TaPF (P3m1)

The starting structure is that of HfS2 (P-3m1), with S replaced by equal parts of P and F and Hf replaced by Ta in one ordered arrangement.

Method
Structure relaxed by PBE+D3(BJ) in the program VASP.

Computing times, on virtual CPUs of a shared server
Method | k-points | One run
PBE+D3(BJ) (VASP) | 14×14×7 | 73 s on 1 CPU
r2SCAN+rVV10 (VASP) | 14×14×7 | 5.3 min on 1 CPU
One run is the wall time to compute the 3-atom cell from scratch, at fixed geometry with those k-points, plus any analysis of its bands, orbitals and charges, which differs between methods.

A machine-learned potential finds that this structure, once disturbed, distorts and gains at least 12 meV per atom. The density of states is a broadened average over interpolated bands, and can be 20% or more from the value at the Fermi level itself. The formation energy's elemental references include orthorhombic P. The Fermi velocity is from interpolated bands, which at times puts it 10 to 20% too low.

Structure
data_TaPF
_symmetry_space_group_name_H-M 'P3m1'
_symmetry_Int_Tables_number 156
_cell_length_a 3.238
_cell_length_b 3.238
_cell_length_c 5.449
_cell_angle_alpha 90
_cell_angle_beta 90
_cell_angle_gamma 120
loop_
_atom_site_label
_atom_site_fract_x
_atom_site_fract_y
_atom_site_fract_z
F1 0 0 0.7461
P1 0.6667 0.3333 0.2699
Ta1 0.3333 0.6667 0.984

Properties
Method | Formation energy (eV/atom) | Volume per atom (Å³) | Density of states at E_F (states/eV per atom) | Mean Fermi velocity (10⁵ m/s)
PBE+D3(BJ) | −0.973 | 16.49 | 0.64 | 3.8

It has no band gap in PBE+D3(BJ), and the states at the Fermi level are mainly Ta d.

Stability
At 0 K, local-orbital LDA in the program SIESTA finds no imaginary vibration at the zone centre.